Computed properties of HfCuGa5 (P4/mmm)

This crystal was built from HfRuGa5 (P4/mmm) by replacing Ru by Cu.

r2SCAN: meta-GGA DFT, gave the structure
HSE06: hybrid DFT, relaxed for itself
PBEsol: plane-wave DFT, relaxed for itself

Computing times, on virtual CPUs of a shared AMD EPYC server
Method | k-points | One run
r2SCAN | 9×9×6 | 54 s on 1 CPU
PBEsol | 9×9×6 | 38 s on 1 CPU
r2SCAN+rVV10 | 9×9×6 | 30 s on 1 CPU
HSE06 | 7×7×5 | 43 s on 4 CPUs
One run is the wall time to compute the 7-atom cell from scratch, at fixed geometry with those k-points, plus any analysis of its bands, orbitals and charges, which differs between methods.

The resistivity is only the part that phonons cause in a perfect, ordered crystal, by the Boltzmann equation with harmonic phonons and no thermal expansion. In tests, half of 74 compounds measured 1.1 to 2 times r2SCAN's value, or 1.2 to 2.1 times PBEsol's, in part from their defects. A quarter measured more, carbides often several times as much, and a few about a third less than was computed. Spin-orbit coupling is left out, and can matter with Hf: in tests with Ta, W, Re, Ir and Pt, leaving it out put the resistivity 4 to 36% low. The mean over directions is the inverse of the mean conductivity, and is near a polycrystal's value. HSE06 tends to make a metal's bands too wide and its moments too large, so a GGA is often nearer to measurement.

Method | Formation energy (eV/atom) | Volume per atom (Å³) | Resistivity from phonons at 300 K (mean over directions), in μΩ cm | Bulk modulus (GPa)
r2SCAN | −0.195 | 16.58 | 26.6 | n/a
HSE06 | −0.212 | 16.89 | n/a | 93
PBEsol | −0.225 | 16.37 | 23.7 | 98

It has no band gap in r2SCAN, and the states at the Fermi level are mainly Ga p, Hf d and Ga s. It has none in HSE06 either.

At 0 K, r2SCAN finds no imaginary vibration in a supercell of 126 atoms.

The crystal is tetragonal (P4/mmm). Its primitive cell in extended XYZ format, in Å:
7
Lattice="4.2338 0 0 0 4.2338 0 0 0 6.4756" pbc="T T T"
Ga 2.117 2.117 0
Ga 0 2.117 1.916
Ga 0 2.117 4.559
Ga 2.117 0 1.916
Ga 2.117 0 4.559
Cu 0 0 3.238
Hf 0 0 0